Relaxed structures: TiSSe

In TiSSe, every Ti atom was replaced by Zr, Sn or Hf. Each began in the structure of TiSSe, and the atoms and the lattice relaxed within its symmetry.

TiSSe (Cm), relaxed in PBEsol (VASP):
{"group": "Cm", "cell": {"a": 11.945, "b": 6.957, "c": 6.958, "beta": 124.57}, "sites": [["S", "2a", 0.1215, 0.5, 0.86], ["S", "2a", 0.1316, 0, 0.3901], ["S", "4b", 0.374, 0.2441, 0.8738], ["Se", "2a", 0.1189, 0, 0.8867], ["Se", "2a", 0.1329, 0.5, 0.3698], ["Se", "4b", 0.3722, 0.2608, 0.3709], ["Ti", "2a", 0.3738, 0, 0.6334], ["Ti", "2a", 0.3739, 0, 0.1145], ["Ti", "4b", 0.1276, 0.2524, 0.6279]]}

ZrSSe (Cm), relaxed in PBEsol (VASP):
{"group": "Cm", "cell": {"a": 12.716, "b": 7.4, "c": 7.398, "beta": 124.54}, "sites": [["S", "2a", 0.1197, 0.5, 0.8566], ["S", "2a", 0.1327, 0, 0.3948], ["S", "4b", 0.3713, 0.2407, 0.8712], ["Se", "2a", 0.12, 0, 0.8828], ["Se", "2a", 0.1311, 0.5, 0.37], ["Se", "4b", 0.3725, 0.2583, 0.3718], ["Zr", "2a", 0.3759, 0, 0.6301], ["Zr", "2a", 0.3763, 0, 0.1219], ["Zr", "4b", 0.1284, 0.2499, 0.6288]]}

SnSSe (Cm), relaxed in PBEsol (VASP):
{"group": "Cm", "cell": {"a": 12.848, "b": 7.491, "c": 7.483, "beta": 124.32}, "sites": [["S", "2a", 0.1201, 0.5, 0.8581], ["S", "2a", 0.1327, 0, 0.394], ["S", "4b", 0.3715, 0.2403, 0.8709], ["Se", "2a", 0.1214, 0, 0.883], ["Se", "2a", 0.1313, 0.5, 0.3718], ["Se", "4b", 0.3731, 0.2581, 0.3729], ["Sn", "2a", 0.3752, 0, 0.6275], ["Sn", "2a", 0.3753, 0, 0.1222], ["Sn", "4b", 0.1275, 0.2484, 0.6279]]}

HfSSe (Cm), relaxed in PBEsol (VASP):
{"group": "Cm", "cell": {"a": 12.622, "b": 7.343, "c": 7.336, "beta": 124.57}, "sites": [["Hf", "2a", 0.3758, 0, 0.63], ["Hf", "2a", 0.3759, 0, 0.1214], ["Hf", "4b", 0.1281, 0.2499, 0.6284], ["S", "2a", 0.1197, 0.5, 0.8564], ["S", "2a", 0.1328, 0, 0.3948], ["S", "4b", 0.3713, 0.2405, 0.8713], ["Se", "2a", 0.1204, 0, 0.8833], ["Se", "2a", 0.131, 0.5, 0.3704], ["Se", "4b", 0.3728, 0.2581, 0.3721]]}

HfSSe (Cm), held on the lattice of TiSSe, relaxed in PBEsol (VASP):
{"group": "Cm", "cell": {"a": 11.945, "b": 6.957, "c": 6.958, "beta": 124.57}, "sites": [["Hf", "2a", 0.376, 0, 0.1219], ["Hf", "2a", 0.3765, 0, 0.6306], ["Hf", "4b", 0.1284, 0.2503, 0.629], ["S", "2a", 0.1241, 0, 0.3698], ["S", "2a", 0.1288, 0.5, 0.883], ["S", "4b", 0.3799, 0.2579, 0.8797], ["Se", "2a", 0.1112, 0, 0.8902], ["Se", "2a", 0.138, 0.5, 0.3615], ["Se", "4b", 0.3644, 0.2731, 0.3628]]}
